Relaxed structures: Sc2Ga3Al3N8

One point defect at a time was put into Sc2Ga3Al3N8: N vacancy (next to 1 Al and 3 Sc); Al-on-Ga antisite (site 1 of 3). The perfect cell has 32 atoms. Its lattice was held, and the atoms relaxed.

Sc2Ga3Al3N8 (Pm), relaxed in r2SCAN (VASP):
{"group": "Pm", "cell": {"a": 5.663, "b": 3.231, "c": 10.267, "beta": 90.22}, "sites": [["Al", "1a", 0.6687, 0, 0.7521], ["Al", "1a", 0.669, 0, 0.2516], ["Al", "1b", 0.8344, 0.5, 0.0026], ["Ga", "1a", 0.3418, 0, 0.5039], ["Ga", "1b", 0.1614, 0.5, 0.7468], ["Ga", "1b", 0.8249, 0.5, 0.5014], ["N", "1a", 0.3403, 0, 0.7969], ["N", "1a", 0.3597, 0, 0.3128], ["N", "1a", 0.6698, 0, 0.568], ["N", "1a", 0.6889, 0, 0.0647], ["N", "1b", 0.1474, 0.5, 0.059], ["N", "1b", 0.1626, 0.5, 0.5535], ["N", "1b", 0.8079, 0.5, 0.3122], ["N", "1b", 0.8245, 0.5, 0.813], ["Sc", "1a", 0.3361, 0, 0.0004], ["Sc", "1b", 0.1626, 0.5, 0.2613]]}

Sc2Ga3Al3N8 (Pm), relaxed in PBEsol (VASP):
{"group": "Pm", "cell": {"a": 5.651, "b": 3.227, "c": 10.252, "beta": 90.24}, "sites": [["Al", "1a", 0.6688, 0, 0.2515], ["Al", "1a", 0.669, 0, 0.7523], ["Al", "1b", 0.8343, 0.5, 0.0026], ["Ga", "1a", 0.3412, 0, 0.5038], ["Ga", "1b", 0.1618, 0.5, 0.747], ["Ga", "1b", 0.8252, 0.5, 0.5012], ["N", "1a", 0.3395, 0, 0.7977], ["N", "1a", 0.3579, 0, 0.3129], ["N", "1a", 0.6696, 0, 0.5672], ["N", "1a", 0.6872, 0, 0.064], ["N", "1b", 0.1491, 0.5, 0.0597], ["N", "1b", 0.1626, 0.5, 0.5538], ["N", "1b", 0.8093, 0.5, 0.3121], ["N", "1b", 0.8261, 0.5, 0.8127], ["Sc", "1a", 0.3357, 0, 0.0005], ["Sc", "1b", 0.1627, 0.5, 0.261]]}

A neutral N vacancy (next to 1 Al and 3 Sc) in Sc2Ga3Al3N8 (Pm), 32-atom cell, spin-polarized, relaxed in r2SCAN (VASP):
31
Lattice="0 -6.4621 0 5.663 -3.231 -0.0106 -0.0199 3.231 10.2674" pbc="T T T"
Al 0.904 -4.847 0.01
N 0.983 -1.616 1.915
N 3.731 -6.471 2.038
N 1.003 -4.847 1.958
N 3.731 -3.222 2.038
Al 1.878 -6.471 2.54
Al 1.878 -3.223 2.54
Ga 4.753 -8.078 2.579
Ga 4.737 -4.847 2.566
N 1.873 -3.223 4.436
N 1.873 -0.008 4.436
N 4.734 -4.847 4.554
N 4.738 -1.616 4.575
Ga 3.727 -6.456 5.089
Ga 0.996 -4.847 5.108
Ga 3.727 -3.237 5.089
Ga 0.975 -1.616 5.135
N 1.085 -4.847 7.055
N 3.625 -3.247 7.064
N 1.063 -1.616 7.083
N 3.625 0.016 7.064
Sc 4.738 -1.616 7.544
Sc 4.71 -4.847 7.661
Al 1.863 -3.237 7.699
Al 1.863 0.006 7.699
N 1.721 -3.218 9.618
N 4.786 -1.616 9.623
N 1.721 -0.013 9.618
Sc 3.751 -3.286 10.215
Sc 3.751 0.055 10.215
Al 0.907 1.616 10.235

A neutral N vacancy (next to 1 Al and 3 Sc) in Sc2Ga3Al3N8 (Pm), 32-atom cell, spin-polarized, relaxed in PBEsol (VASP):
31
Lattice="0 -6.4544 0 5.6507 -3.2272 -0.0116 -0.0217 3.2272 10.2517" pbc="T T T"
Al 0.891 -4.841 0.002
N 0.971 -1.614 1.915
N 3.724 -6.462 2.026
N 0.985 -4.841 1.954
N 3.724 -3.22 2.026
Al 1.869 -6.461 2.534
Al 1.869 -3.22 2.534
Ga 4.735 -8.068 2.573
Ga 4.723 -4.841 2.557
N 1.87 -3.22 4.437
N 1.87 -0.007 4.437
N 4.724 -4.841 4.543
N 4.725 -1.614 4.564
Ga 3.722 -6.447 5.083
Ga 0.989 -4.841 5.103
Ga 3.722 -3.234 5.083
Ga 0.974 -1.614 5.125
N 1.073 -4.841 7.043
N 3.631 -3.246 7.054
N 1.059 -1.614 7.07
N 3.631 0.019 7.054
Sc 4.727 -1.614 7.538
Sc 4.709 -4.841 7.648
Al 1.862 -3.236 7.687
Al 1.862 0.009 7.687
N 1.726 -3.215 9.608
N 4.764 -1.614 9.603
N 1.726 -0.012 9.608
Sc 3.736 -3.273 10.201
Sc 3.736 0.046 10.201
Al 0.905 1.614 10.22

A neutral Al-on-Ga antisite (site 1 of 3) in Sc2Ga3Al3N8 (Pm), 32-atom cell, relaxed in r2SCAN (VASP):
32
Lattice="0 -6.4621 0 5.663 -3.231 -0.0106 -0.0199 3.231 10.2674" pbc="T T T"
Sc 3.756 -6.46 -0.001
Sc 3.756 -3.233 -0.001
N 0.993 -4.847 1.918
N 0.946 -1.616 1.941
N 3.755 -6.421 2.094
N 3.755 -3.272 2.094
Al 1.875 -6.462 2.541
Al 1.875 -3.231 2.541
Ga 4.745 -8.078 2.586
Al 4.74 -4.847 2.6
N 1.867 -3.231 4.431
N 1.867 0 4.431
N 4.741 -4.847 4.522
N 4.735 -1.616 4.571
Ga 3.726 -6.455 5.076
Ga 0.984 -4.847 5.113
Ga 3.726 -3.238 5.076
Ga 0.98 -1.616 5.109
N 3.614 -3.235 7.042
N 3.614 0.004 7.042
N 1.071 -4.847 7.057
N 1.071 -1.616 7.056
Sc 4.728 -4.847 7.586
Sc 4.724 -1.616 7.573
Al 1.859 -3.233 7.678
Al 1.859 0.002 7.678
N 1.74 -3.234 9.604
N 1.74 0.003 9.604
N 4.805 -4.847 9.664
N 4.801 -1.616 9.653
Al 0.917 -1.616 10.242
Al 0.908 1.616 10.252

A neutral Al-on-Ga antisite (site 1 of 3) in Sc2Ga3Al3N8 (Pm), 32-atom cell, relaxed in PBEsol (VASP):
32
Lattice="0 -6.4544 0 5.6507 -3.2272 -0.0116 -0.0217 3.2272 10.2517" pbc="T T T"
Sc 3.749 -6.454 -0.004
Sc 3.749 -3.228 -0.004
N 0.981 -4.841 1.917
N 0.941 -1.614 1.938
N 3.747 -6.418 2.08
N 3.747 -3.263 2.08
Al 1.869 -6.455 2.535
Al 1.869 -3.227 2.535
Ga 4.732 -8.068 2.578
Al 4.729 -4.841 2.589
N 1.862 -3.227 4.432
N 1.862 0 4.432
N 4.729 -4.841 4.516
N 4.724 -1.614 4.559
Ga 3.719 -6.448 5.069
Ga 0.978 -4.841 5.109
Ga 3.719 -3.234 5.069
Ga 0.976 -1.614 5.105
N 1.059 -4.841 7.049
N 3.615 -3.231 7.03
N 1.06 -1.614 7.047
N 3.615 0.003 7.03
Sc 4.715 -4.841 7.574
Sc 4.712 -1.614 7.567
Al 1.855 -3.229 7.667
Al 1.855 0.002 7.667
N 4.784 -4.841 9.639
N 1.744 -3.23 9.595
N 4.779 -1.614 9.635
N 1.744 0.003 9.595
Al 0.914 -1.614 10.226
Al 0.906 1.614 10.236
